ScNb4Cu (P4/mmm)

ScNb4Cu was built from ScZr4Cu (P4/mmm) by replacing Zr by Nb.

How was it computed?
The geometry is from r2SCAN (our DFT code, 500 eV cutoff) under symmetry constraints. Values from PBEsol (our DFT code) follow a separate relaxation.

Computing times, on virtual CPUs of a shared AMD EPYC server
Method | k-points | One run
r2SCAN (our DFT code) | 13×13×3 | 34 s on 1 CPU
PBEsol (our DFT code) | 13×13×3 | 24 s on 1 CPU
r2SCAN+SOC (our DFT code) | 13×13×3 | 78 s on 1 CPU
MS0 (VASP) | 13×13×3 | not given
HSE06 (our DFT code) | 11×11×3 | 38 s on 4 CPUs
HSE03 (our DFT code) | 11×11×3 | 34 s on 4 CPUs
One run is the wall time to compute the 6-atom cell from scratch, at fixed geometry with those k-points, plus any analysis of its bands, orbitals and charges, which differs between methods.

The cell's proportions changed by 27% as it relaxed. A machine-learned potential finds that this structure, once disturbed, distorts and gains at least 30 meV per atom. The plasma energy is the unscreened one, from the bands' slopes on the Fermi surface, which was sampled on a fine grid of its own, and not on the k-mesh. It is not the plasmon's energy, which is shifted by transitions between bands. Among metals that have been measured, Drude fits to optical data mostly come within 10% of such values for simple and noble metals. They are up to about 40% lower for transition metals and their compounds, and lower still for strongly correlated ones. The mean over directions is a root mean square, and can be far from the value in any one direction: here the values in the basal plane and along c differ by a factor of up to 1.8. The product ρλ of resistivity and mean free path follows from the Fermi surface alone, which was sampled on a fine grid of its own, and not on the k-mesh. It assumes one mean free path λ for all electrons, and gives neither ρ nor λ by itself. The smaller it is, the less resistivity a thin film's or wire's surfaces add. As a guide to real films it is rough: among metals that have been measured, fits to resistivity against thickness match it for some, and are larger for most, at times tenfold. The mean over directions is a harmonic one, and can be far from the value in any one direction: here the values in the basal plane and along c differ by a factor of up to 3.0.

Where are the atoms?
The crystal is tetragonal, P4/mmm (No. 123), with a = 2.777 Å, c = 13.795 Å. Its sites are Sc 1a (0, 0, 0); Cu 1d (1/2, 1/2, 1/2); Nb 2g (0, 0, 0.3587), 2h (1/2, 1/2, 0.1854).

What does the calculation predict?
Property | Method and value
Formation energy (eV/atom) | r2SCAN gives 0.125, PBEsol gives 0.134
Volume per atom (Å³) | r2SCAN gives 17.73, PBEsol gives 17.21
Drude plasma energy (mean over directions), in eV | r2SCAN gives 5.10, PBEsol gives 5.15
Resistivity times mean free path, ρλ (mean over directions), in 10⁻¹⁶ Ω m² | r2SCAN gives 9.2, PBEsol gives 8.7

It has no band gap in r2SCAN, and the states at the Fermi level are mainly Nb d. It has none in HSE06 or HSE03 either.

What is known of its stability?
At 0 K, PBEsol finds it unstable against strain. In r2SCAN it is unstable against its elements.